Relaxed structures: PbSiSe3

Biaxial strain was applied to PbSiSe3 in the (0001) plane. Positive strain is tensile. Indices refer to the conventional cell of the ordered crystal (R3m). The atoms and the rest of the lattice relaxed, so that the only stress is the imposed one.

PbSiSe3 (R3m), -1.6% biaxial strain in the (0001) plane, relaxed in rev-vdW-DF2 (VASP):
{"group": "R3m", "cell": {"a": 3.605, "c": 33.163}, "sites": [["Pb", "3a", 0, 0, 0.407], ["Se", "3a", 0, 0, 0.2231], ["Se", "3a", 0, 0, 0.7952], ["Se", "3a", 0, 0, 0.9758], ["Si", "3a", 0, 0, 0.5989]]}

PbSiSe3 (R3m), -0.8% biaxial strain in the (0001) plane, relaxed in rev-vdW-DF2 (VASP):
{"group": "R3m", "cell": {"a": 3.634, "c": 32.916}, "sites": [["Pb", "3a", 0, 0, 0.593], ["Se", "3a", 0, 0, 0.024], ["Se", "3a", 0, 0, 0.2048], ["Se", "3a", 0, 0, 0.777], ["Si", "3a", 0, 0, 0.4011]]}

PbSiSe3 (R3m), +0.8% biaxial strain in the (0001) plane, relaxed in rev-vdW-DF2 (VASP):
{"group": "R3m", "cell": {"a": 3.692, "c": 31.924}, "sites": [["Pb", "3a", 0, 0, 0.4067], ["Se", "3a", 0, 0, 0.2219], ["Se", "3a", 0, 0, 0.7956], ["Se", "3a", 0, 0, 0.9769], ["Si", "3a", 0, 0, 0.5988]]}

PbSiSe3 (R3m), +1.6% biaxial strain in the (0001) plane, relaxed in rev-vdW-DF2 (VASP):
{"group": "R3m", "cell": {"a": 3.722, "c": 31.123}, "sites": [["Pb", "3a", 0, 0, 0.4066], ["Se", "3a", 0, 0, 0.2209], ["Se", "3a", 0, 0, 0.7961], ["Se", "3a", 0, 0, 0.9777], ["Si", "3a", 0, 0, 0.5986]]}

PbSiSe3 (R3m), +1.6% biaxial strain in the (0001) plane, other dimensions held, relaxed in rev-vdW-DF2 (VASP):
{"group": "R3m", "cell": {"a": 3.722, "c": 32.622}, "sites": [["Pb", "3a", 0, 0, 0.407], ["Se", "3a", 0, 0, 0.2233], ["Se", "3a", 0, 0, 0.7943], ["Se", "3a", 0, 0, 0.9762], ["Si", "3a", 0, 0, 0.5992]]}
